Relaxed structures: CaFCl

Sheets with different numbers of (0001) layers were taken from layered CaFCl, stacked as in the bulk. Indices refer to the conventional cell of the ordered crystal (P3m1). Each sheet stands free in vacuum, and its atoms and in-plane lattice relaxed.

CaFCl (P3m1), relaxed in PBE+D3(BJ) (GPAW):
{"group": "P3m1", "cell": {"a": 3.938, "c": 13.488}, "sites": [["Ca", "1a", 0, 0, 0.688], ["Ca", "1b", "1/3", "2/3", 0.0272], ["Ca", "1c", "2/3", "1/3", 0.2588], ["Cl", "1a", 0, 0, 0.3725], ["Cl", "1b", "1/3", "2/3", 0.7997], ["Cl", "1c", "2/3", "1/3", 0.5833], ["F", "1a", 0, 0, 0.9771], ["F", "1b", "1/3", "2/3", 0.2039], ["F", "1c", "2/3", "1/3", 0.0894]]}

A sheet of CaFCl (P3m1), 1 layer, relaxed in PBE+D3(BJ) (GPAW):
9
Lattice="3.925 0 0 -1.9625 3.3992 0 0 0 23.8876" pbc="T T F"
Cl 0 2.266 6.548
Ca 1.963 1.133 8.044
F 0 0 8.852
F 1.963 1.133 10.399
Ca 0 0 11.184
F 0 2.266 11.973
Cl 0 0 14.349
Ca 0 2.266 15.806
Cl 1.963 1.133 17.301
